Nb2WMo3S6Se6 (P-62m)

This crystal was modelled from WMoS2Se2 (P-6m2; itself made from WS2 by substitution) by replacing 66.7% of the W by Nb in an ordered pattern.

How was it computed?
rev-vdW-DF2: plane-wave DFT (VASP), gave the structure

Computing times, on virtual CPUs of a shared server
Method | k-points | One run
rev-vdW-DF2 (VASP) | 6×6×2 | 3 min on 12 CPUs
HSE06 (VASP) | 4×4×1 | 5.3 min on 16 CPUs
One run is the wall time to compute the 18-atom cell from scratch, at fixed geometry with those k-points, plus any analysis of its bands, orbitals and charges, which differs between methods.

The density of states is a broadened average over interpolated bands, and can be 20% or more from the value at the Fermi level itself. The orbitals' densities at the program's own Fermi level add up to more than the rev-vdW-DF2 density of states. Two such values in three are over 10% too low, and some by half. The formation energy's elemental references include the S8 molecule.

Where are the atoms?
The crystal is hexagonal (P-62m). Its primitive cell in POSCAR format:
Nb2WMo3S6Se6
1.0
4.9343 2.8488 0
0 -5.6976 0
0 0 -12.5094
S Se Mo Nb W
6 6 3 2 1
Direct
0.6667 0.3264 0.6246
0.993 0 0.6246
0.3403 0.6736 0.6246
0.6667 0.3264 0.3754
0.993 0 0.3754
0.3403 0.6736 0.3754
0 0.6667 0.1343
0.3333 0.3333 0.1343
0.6667 0 0.1342
0 0.6667 0.8657
0.3333 0.3333 0.8657
0.6667 0 0.8658
0.6667 0.3334 0
0 0 0
0.3333 0.6666 0
0 0.6667 0.5
0.3333 0.3333 0.5
0.6667 0 0.5

What does the calculation predict?
Method | Formation energy (eV/atom) | Volume per atom (Å³) | Density of states within 0.4 eV of E_F (states/eV per atom)
rev-vdW-DF2 | −0.911 | 19.54 | 0.34

It has no band gap in rev-vdW-DF2. The tight-binding model GFN1-xTB disagrees on the volume per atom, giving 17.85 Å³.

What is known of its stability?
Its rev-vdW-DF2 energy of mixing from WMoS2Se2 and NbMoS2Se2 in the P-6m2 structure is −4 meV/atom.